Relaxed structures: Ag2CdGeS4

In Ag2CdGeS4, one Ge atom in 4 was replaced by Si or Bi. All runs used one cell of 32 atoms, in which the atoms and the lattice relaxed.

Ag2CdGeS4 (Pmn21), relaxed in r2SCAN+D3(BJ)-ATM:
{"group": "Pmn2_1", "cell": {"a": 7.742, "b": 7.067, "c": 6.632}, "sites": [["Ag", "4b", 0.2411, 0.8264, 0.0005], ["Cd", "2a", 0, 0.6418, 0.5212], ["Ge", "2a", 0, 0.3257, 0.017], ["S", "2a", 0, 0.3194, 0.6823], ["S", "2a", 0, 0.6183, 0.1369], ["S", "4b", 0.2323, 0.1675, 0.1236]]}

Si substituting for Ge in Ag2CdGeS4 (Pmn21), 1 in 4, relaxed in HSE06:
32
Lattice="0 -7.1178 -6.6438 0 7.1273 -6.6538 7.7983 0.0048 -6.6488" pbc="T T T"
Ag 5.806 1.226 -16.622
S 5.698 -1.21 -15.803
Ag 1.874 -1.185 -13.274
Ag 5.913 -1.219 -13.265
Cd 3.882 2.563 -13.177
S 6.063 -5.844 -12.504
S 5.991 1.233 -12.477
S 1.735 1.279 -12.509
S 3.888 -2.28 -12.087
S 3.91 4.842 -12.092
Ag 1.992 1.221 -9.974
Ge 3.9 -2.329 -9.865
Ag 5.824 1.228 -9.938
Ge 3.898 4.793 -9.87
Cd 0 -2.554 -9.817
S 2.1 -1.215 -9.154
S 5.712 -1.226 -9.163
S 2.086 5.896 -9.168
S 3.901 -4.405 -9.084
S 3.898 2.717 -9.089
S 0 2.298 -8.754
S 0 -4.806 -8.668
Ag 1.886 -1.224 -6.616
Ag 5.924 -1.189 -6.625
Si 0 -4.783 -6.534
Ge 0 2.339 -6.533
Cd 3.916 2.558 -6.528
S 0 -2.792 -5.779
S 1.807 1.229 -5.828
S 0 4.406 -5.732
Ag 1.974 1.223 -3.289
Cd 0 -2.57 -3.219

Si substituting for Ge in Ag2CdGeS4 (Pmn21), 1 in 4, relaxed in PBEsol:
32
Lattice="0 -6.9484 -6.5674 0 6.9568 -6.5764 7.7226 0.0042 -6.5719" pbc="T T T"
Ag 5.748 1.226 -16.447
S 5.662 -1.133 -15.593
Ag 1.854 -1.183 -13.14
Ag 5.853 -1.222 -13.129
Cd 3.85 2.484 -13.018
S 5.986 -5.749 -12.336
S 1.736 1.203 -12.34
S 5.916 1.153 -12.303
S 3.847 -2.189 -11.981
Ag 1.974 1.221 -9.876
Ag 5.771 1.225 -9.837
Ge 3.862 4.688 -9.752
Cd 0 -2.475 -9.698
Ge 3.861 -2.265 -9.747
S 3.862 -4.357 -8.977
S 5.675 -1.15 -9.03
S 2.061 -1.137 -9.021
S 3.861 2.595 -8.982
S 2.047 5.803 -9.035
S 0 2.205 -8.686
S 0 -4.726 -8.595
Ag 1.87 -1.226 -6.557
Ag 5.869 -1.188 -6.568
Si 0 -4.682 -6.453
Ge 0 2.273 -6.453
Cd 3.872 2.48 -6.446
S 0 -2.678 -5.713
S 1.807 1.148 -5.731
S 0 4.356 -5.662
S 3.875 -2.193 -5.409
Ag 1.952 1.221 -3.265
Cd 0 -2.493 -3.177

Si substituting for Ge in Ag2CdGeS4 (Pmn21), 1 in 4, relaxed in r2SCAN:
32
Lattice="0 -7.0788 -6.6378 0 7.0898 -6.6494 7.7523 0.0055 -6.6436" pbc="T T T"
Ag 5.755 1.237 -16.626
S 5.672 -1.173 -15.782
Ag 1.847 -1.193 -13.28
Ag 5.897 -1.228 -13.269
Cd 3.862 2.551 -13.159
S 6.019 -5.838 -12.489
S 1.733 1.247 -12.494
S 5.948 1.2 -12.46
S 3.866 -2.248 -12.08
S 3.887 4.837 -12.086
Ag 1.997 1.232 -9.983
Ge 3.876 -2.302 -9.855
Ag 5.78 1.237 -9.945
Ge 3.876 4.783 -9.861
Cd 0 -2.537 -9.802
S 2.066 5.893 -9.154
S 3.876 -4.379 -9.069
S 2.08 -1.179 -9.139
S 5.686 -1.191 -9.148
S 3.876 2.706 -9.075
S 0 -4.793 -8.659
S 0 2.267 -8.749
Ag 1.856 -1.234 -6.625
Ag 5.905 -1.199 -6.636
Si 0 -4.773 -6.525
Ge 0 2.313 -6.527
Cd 3.891 2.546 -6.516
S 0 -2.783 -5.764
S 1.805 1.195 -5.816
S 0 4.381 -5.719
Ag 1.972 1.232 -3.302
Cd 0 -2.557 -3.206

Si substituting for Ge in Ag2CdGeS4 (Pmn21), 1 in 4, relaxed in r2SCAN+D3(BJ)-ATM:
32
Lattice="0 -7.0477 -6.6144 0 7.0592 -6.6265 7.7069 0.0057 -6.6204" pbc="T T T"
Ag 5.714 1.239 -16.575
S 5.643 -1.156 -15.727
Ag 1.83 -1.194 -13.239
Ag 5.872 -1.229 -13.228
Cd 3.839 2.541 -13.109
S 1.728 1.231 -12.451
S 5.979 -5.823 -12.445
S 5.908 1.185 -12.416
S 3.844 -2.232 -12.039
S 3.863 4.821 -12.045
Ag 1.993 1.233 -9.955
Ag 5.742 1.239 -9.916
Cd 0 -2.525 -9.763
Ge 3.854 -2.285 -9.82
Ge 3.853 4.769 -9.827
S 2.064 -1.162 -9.106
S 5.657 -1.175 -9.116
S 2.049 5.878 -9.122
S 3.853 -4.355 -9.032
S 3.854 2.698 -9.038
S 0 2.252 -8.72
S 0 -4.775 -8.63
Ag 1.835 -1.235 -6.608
Ag 5.877 -1.2 -6.618
Si 0 -4.759 -6.501
Ge 0 2.297 -6.504
Cd 3.868 2.536 -6.489
S 1.799 1.179 -5.796
S 0 -2.775 -5.736
S 0 4.358 -5.693
Ag 1.965 1.233 -3.295
Cd 0 -2.547 -3.19

Bi substituting for Ge in Ag2CdGeS4 (Pmn21), 1 in 4, spin-polarized, relaxed in HSE06:
32
Lattice="0 -7.1977 -6.7295 0 7.1699 -6.7005 7.9547 -0.0139 -6.715" pbc="T T T"
Ag 5.883 1.186 -16.664
S 5.828 -1.324 -15.986
Ag 2.065 -1.321 -13.382
Ag 5.983 -1.206 -13.447
Cd 4.04 2.535 -13.283
S 6.155 1.252 -12.652
S 5.857 -6.113 -12.505
S 2.097 1.071 -12.491
S 4.047 -2.387 -12.175
S 3.907 4.797 -12.161
Cd 0 -2.582 -10.086
Ag 5.859 1.172 -10.108
Ge 3.971 -2.397 -9.948
Ag 2.072 1.2 -9.949
Ge 3.984 4.787 -9.934
S 2.126 -1.311 -9.271
S 5.75 -1.251 -9.213
S 2.204 5.933 -9.198
S 3.95 -4.469 -9.145
S 4.005 2.715 -9.13
S 0 2.34 -8.884
Ag 5.889 -1.307 -6.667
Ag 1.971 -1.192 -6.732
Bi 0 -4.821 -6.594
Ge 0 2.379 -6.65
Cd 3.915 2.549 -6.568
S 1.8 1.266 -5.937
S 0 4.485 -5.922
S 0 -2.413 -5.683
Ag 2.095 1.185 -3.393
Cd 0 -2.47 -3.14
S 0 2.277 -2.432

Bi substituting for Ge in Ag2CdGeS4 (Pmn21), 1 in 4, spin-polarized, relaxed in PBEsol:
32
Lattice="0 -7.021 -6.6536 0 6.9976 -6.6286 7.8721 -0.0117 -6.6411" pbc="T T T"
Ag 5.834 1.181 -16.487
S 5.79 -1.246 -15.78
Ag 5.927 -1.218 -13.318
Ag 2.046 -1.304 -13.239
Cd 3.973 2.454 -13.136
S 6.062 1.174 -12.5
S 5.795 -6.007 -12.322
S 2.077 1.002 -12.31
S 4.012 -2.292 -12.076
Cd 0 -2.507 -9.977
Ag 5.797 1.173 -10.033
Ge 3.934 -2.33 -9.834
Ag 2.039 1.192 -9.846
Ge 3.938 4.679 -9.821
S 2.082 -1.235 -9.139
S 5.702 -1.16 -9.074
S 2.17 5.849 -9.062
S 3.907 -4.422 -9.048
S 3.965 2.588 -9.035
S 0 2.254 -8.821
Ag 1.945 -1.206 -6.677
Ag 5.826 -1.293 -6.598
Ge 0 2.312 -6.572
Bi 0 -4.68 -6.527
Cd 3.899 2.465 -6.495
S 1.81 1.186 -5.859
S 0 4.439 -5.867
S 0 -2.26 -5.584
S 3.86 -2.281 -5.434
Ag 2.075 1.185 -3.391
Cd 0 -2.378 -3.075
S 0 2.177 -2.468

Bi substituting for Ge in Ag2CdGeS4 (Pmn21), 1 in 4, spin-polarized, relaxed in r2SCAN:
32
Lattice="0 -7.1524 -6.7389 0 7.1153 -6.6997 7.9081 -0.0185 -6.7193" pbc="T T T"
Ag 5.839 1.174 -16.674
S 5.812 -1.313 -15.995
Ag 5.963 -1.233 -13.489
Ag 2.066 -1.326 -13.392
Cd 4 2.502 -13.278
S 6.108 1.207 -12.666
S 5.831 -6.102 -12.492
S 2.077 1.032 -12.472
S 4.036 -2.368 -12.178
S 3.872 4.766 -12.158
Ag 5.799 1.168 -10.155
Cd 0 -2.593 -10.111
Ag 2.069 1.192 -9.955
Ge 3.949 -2.38 -9.949
Ge 3.96 4.753 -9.929
S 2.096 -1.294 -9.276
S 5.71 -1.214 -9.196
S 2.198 5.92 -9.176
S 3.923 -4.453 -9.141
S 3.985 2.681 -9.121
S 0 2.309 -8.894
Ag 1.945 -1.214 -6.769
Ag 5.842 -1.307 -6.673
Ge 0 2.349 -6.658
Bi 0 -4.769 -6.615
Cd 3.908 2.521 -6.559
S 1.8 1.225 -5.947
S 0 4.459 -5.936
S 0 -2.356 -5.645
Ag 2.109 1.187 -3.436
Cd 0 -2.429 -3.108
S 0 2.214 -2.471

Bi substituting for Ge in Ag2CdGeS4 (Pmn21), 1 in 4, spin-polarized, relaxed in r2SCAN+D3(BJ)-ATM:
32
Lattice="0 -7.1207 -6.7233 0 7.0764 -6.6763 7.8602 -0.0221 -6.6998" pbc="T T T"
Ag 5.801 1.162 -16.623
S 5.785 -1.311 -15.953
Ag 5.929 -1.241 -13.463
Ag 2.054 -1.33 -13.356
Cd 3.97 2.482 -13.233
S 6.066 1.182 -12.632
S 5.803 -6.084 -12.453
S 2.057 1.014 -12.43
S 4.016 -2.361 -12.142
S 3.844 4.738 -12.118
Cd 0 -2.597 -10.086
Ag 5.75 1.163 -10.14
Ge 3.925 -2.37 -9.919
Ag 2.06 1.184 -9.923
Ge 3.935 4.728 -9.896
S 2.075 -1.289 -9.253
S 5.675 -1.2 -9.165
S 3.898 -4.436 -9.109
S 3.962 2.663 -9.085
S 2.185 5.898 -9.141
S 0 2.293 -8.868
Ag 1.931 -1.219 -6.763
Ag 5.806 -1.308 -6.657
Bi 0 -4.741 -6.602
Ge 0 2.329 -6.638
Cd 3.89 2.504 -6.533
S 1.794 1.205 -5.932
S 0 4.433 -5.916
S 0 -2.34 -5.616
Ag 2.11 1.185 -3.44
Cd 0 -2.41 -3.089
S 0 2.185 -2.468
